Relaxed structures: GeCu2O4

In GeCu2O4, one Cu atom in 8 was replaced by Li or Sb. All runs used one cell of 28 atoms, in which the atoms and the lattice relaxed.

GeCu2O4 (Fddd), spin-polarized, relaxed in PBEsol (Quantum ESPRESSO):
{"group": "Fddd", "origin": 2, "cell": {"a": 7.894, "b": 7.896, "c": 9.767}, "sites": [["Cu", "16c", 0, 0, 0], ["Ge", "8b", 0.125, 0.125, 0.625], ["O", "32h", 0.0071, 0.0069, 0.2717]]}

Li substituting for Cu in GeCu2O4 (Fddd), 1 in 8, spin-polarized, relaxed in PBEsol (Quantum ESPRESSO):
28
Lattice="-2.7884 -2.7965 -4.8373 -2.778 -2.734 4.797 -5.565 5.5291 0.0288" pbc="T T T"
O -4.083 -2.753 -3.44
O -7.055 2.768 -3.427
Ge -5.575 -2.725 -2.435
O -5.573 1.304 -1.4
O -5.564 -1.331 -1.301
Cu -4.176 -0.008 -1.209
Cu -6.959 -0.014 -1.149
O -2.787 1.315 -1.116
O -8.357 -1.337 -1.036
O -2.778 -1.321 -1.017
O -8.347 1.31 -1.039
Ge -8.359 2.74 0.044
Ge -2.777 2.708 0.018
O -6.94 -2.803 1.035
O -6.861 2.745 1.039
O -4.268 2.736 1.023
O -4.208 -2.785 1.061
Cu -5.568 -4.088 1.155
Li -5.565 -1.375 1.19
Cu -5.561 1.337 1.225
Cu -5.564 4.154 1.224
O -6.921 0.034 1.319
O -4.189 0.052 1.345
Ge -8.335 0.038 2.365
O -2.773 -1.414 3.416
O -8.348 1.469 3.448
Cu -4.17 -2.737 3.529
Cu -6.953 2.787 3.623

Sb substituting for Cu in GeCu2O4 (Fddd), 1 in 8, spin-polarized, relaxed in PBEsol (Quantum ESPRESSO):
28
Lattice="-2.8597 -2.8534 -4.8209 -2.8641 -2.8273 4.8088 -5.7389 5.6958 0.0172" pbc="T T T"
O -4.189 -2.87 -3.364
O -7.281 2.821 -3.36
Ge -5.635 -2.837 -2.332
Ge -5.823 2.897 -2.338
O -5.73 1.339 -1.442
Cu -7.159 0.021 -1.273
O -5.71 -1.374 -1.232
Cu -4.298 0.002 -1.202
O -2.886 1.379 -1.172
Cu -1.437 -0.016 -1.131
O -8.575 1.335 -1.074
O -8.595 -1.318 -1.02
O -2.866 -1.334 -0.961
Ge -2.961 2.842 -0.072
Ge -8.512 2.803 -0.049
O -7.235 -3.004 0.942
O -4.237 -2.995 0.955
O -7.053 2.88 0.973
O -4.407 2.875 0.96
Cu -5.722 -4.303 1.148
Sb -5.73 -1.411 1.203
Cu -5.738 4.277 1.217
Cu -5.738 1.481 1.257
O -7.223 0.173 1.45
O -4.225 0.182 1.463
O -2.865 -1.505 3.425
O -8.623 1.538 3.497
Cu -7.17 2.863 3.622
